Relaxed structures: TaNO

Films of TaNO with (001) faces were cut to different thicknesses. Each has the bulk's composition, and bare surfaces. The in-plane lattice was held at the bulk's, and all atoms relaxed.

The (001) surface of TaNO (P21/c), 5.2 Å film, relaxed in PBE (VASP):
12
Lattice="5.0085 0 0 0 5.066 0 0 0 17.9378" pbc="T T F"
N 2.998 4.159 6.696
O 0.539 1.656 6.781
Ta 1.778 0.392 7.546
Ta 4.165 2.979 7.641
N 3.154 1.467 8.375
O 0.69 4.046 8.364
O 1.07 1.02 9.573
N 3.614 3.599 9.563
Ta 2.603 2.086 10.296
Ta 4.99 4.674 10.392
N 3.77 0.907 11.241
O 1.221 3.41 11.157

The (001) surface of TaNO (P21/c), 7.7 Å film, relaxed in PBE (VASP):
18
Lattice="5.0085 0 0 0 5.066 0 0 0 20.5134" pbc="T T F"
N 3.075 4.009 6.585
O 0.831 1.503 6.958
Ta 4.251 2.863 7.568
Ta 2.041 0.189 7.708
O 0.6 4.024 8.305
N 3.456 1.333 8.579
N 3.263 3.793 9.218
O 1.224 0.933 9.661
Ta 4.671 4.794 10.199
Ta 2.537 2.261 10.314
O 0.976 3.466 10.852
N 3.946 1.26 11.295
N 3.752 3.866 11.935
O 1.599 1.491 12.208
Ta 0.158 2.722 12.805
Ta 2.957 0.33 12.946
O 1.368 4.036 13.556
N 4.134 1.476 13.928

The (001) surface of TaNO (P21/c), 10.3 Å film, relaxed in PBE (VASP):
24
Lattice="5.0085 0 0 0 5.066 0 0 0 23.0891" pbc="T T F"
N 3.143 3.955 6.57
O 0.945 1.472 7.022
Ta 4.301 2.796 7.577
Ta 2.138 0.109 7.739
O 0.6 4.021 8.264
N 3.594 1.218 8.653
N 3.234 3.712 9.15
O 1.302 0.88 9.722
Ta 4.629 4.825 10.108
Ta 2.566 2.247 10.383
O 0.907 3.44 10.804
N 4.043 1.245 11.353
N 3.605 3.821 11.736
O 1.732 1.626 12.285
Ta 0.074 2.819 12.706
Ta 3.019 0.241 12.981
O 1.337 4.186 13.367
N 4.414 1.354 13.939
N 4.054 3.847 14.436
O 2.039 1.045 14.825
Ta 0.501 4.957 15.35
Ta 3.347 2.27 15.512
O 1.695 3.594 16.067
N 4.505 1.111 16.519
